Relaxed structures: ErTlSeTe

In ErTlSeTe, every Er atom was replaced by Sc, Gd, Dy or Lu. Each began in the structure of ErTlSeTe, and the atoms and the lattice relaxed within its symmetry.

LuTlSeTe (R3m), relaxed in PBE:
{"group": "R3m", "cell": {"a": 4.249, "c": 24.061}, "sites": [["Lu", "3a", 0, 0, 0.9943], ["Se", "3a", 0, 0, 0.2675], ["Te", "3a", 0, 0, 0.7365], ["Tl", "3a", 0, 0, 0.5017]]}

ScTlSeTe (R3m), held on the lattice of ErTlSeTe, relaxed in PBE:
{"group": "R3m", "cell": {"a": 4.333, "c": 23.674}, "sites": [["Sc", "3a", 0, 0, 0.994], ["Se", "3a", 0, 0, 0.2719], ["Te", "3a", 0, 0, 0.7323], ["Tl", "3a", 0, 0, 0.5018]]}
